Crystal record: Sn3ZrS4Se4 (P2/m)

Sn3ZrS4Se4 was built from Sn3GeS4Se4 (P2/m; itself made from SnSe2 by substitution) by replacing Ge by Zr.

VASP relaxed the cell in r2SCAN+D3(BJ), with PBE PAW potentials (S, Se, Zr_sv, Sn_d), a 500 eV cutoff, Gaussian smearing of 0.1 eV. That geometry also served for G0W0@r2SCAN (VASP). A copy was also relaxed with rev-vdW-DF2 (VASP).

Computing times, on virtual CPUs of a shared AMD EPYC server
Method | k-points | One run
r2SCAN+D3(BJ) (VASP) | 5×9×3 | not given
r2SCAN+D3(BJ) (GPAW) | 5×9×3 | 9.3 min on 8 CPUs
rev-vdW-DF2 (VASP) | 5×9×3 | not given
r2SCAN+rVV10 (VASP) | 5×9×3 | not given
HSE06+D3(BJ) (VASP) | 3×5×2 | not given
G0W0@r2SCAN (VASP) | 2×4×1 | not given
evGW0@r2SCAN (VASP) | 2×4×1 | not given
One run is the wall time to compute the 12-atom cell from scratch, at fixed geometry with those k-points, plus any analysis of its bands, orbitals and charges, which differs between methods.

The G0W0@r2SCAN gap is rough, as its basis and k-mesh aren't fully converged. The formation energy's elemental references include the S8 molecule.

The crystal is monoclinic (P2/m). Its primitive cell in POSCAR format:
Sn3ZrS4Se4
1.0
6.1031 0 0.0676
0 3.7366 0
0.1466 0 12.9517
S Zr Se Sn
4 1 4 3
Direct
0.7678 0 0.5878
0.2322 0 0.4122
0.227 0.5 0.1683
0.773 0.5 0.8317
0 0.5 0
0.2689 0.5 0.6616
0.7311 0.5 0.3384
0.7316 0 0.0815
0.2684 0 0.9185
0.0077 0 0.7492
0 0.5 0.5
0.9923 0 0.2508

Method | Band gap (eV) | Formation energy (eV/atom) | Volume per atom (Å³) | Harmonic-mean electron mass (m_e)
r2SCAN+D3(BJ) | 0.47 | −0.769 | 24.61 | 0.498
G0W0@r2SCAN | 1.02 | n/a | n/a | n/a
rev-vdW-DF2 | 0.03 | −0.659 | 24.55 | n/a

In r2SCAN+D3(BJ) the gap is indirect; the valence edge is mainly Se p; the conduction edge is mainly Sn s and Zr d. The self-consistent evGW0@r2SCAN in the program VASP gives a band gap of 1.06 eV.

At 0 K, the machine-learned potential PET-MAD-S 1.6+D3(BJ) finds no imaginary vibration in a supercell of 48 atoms.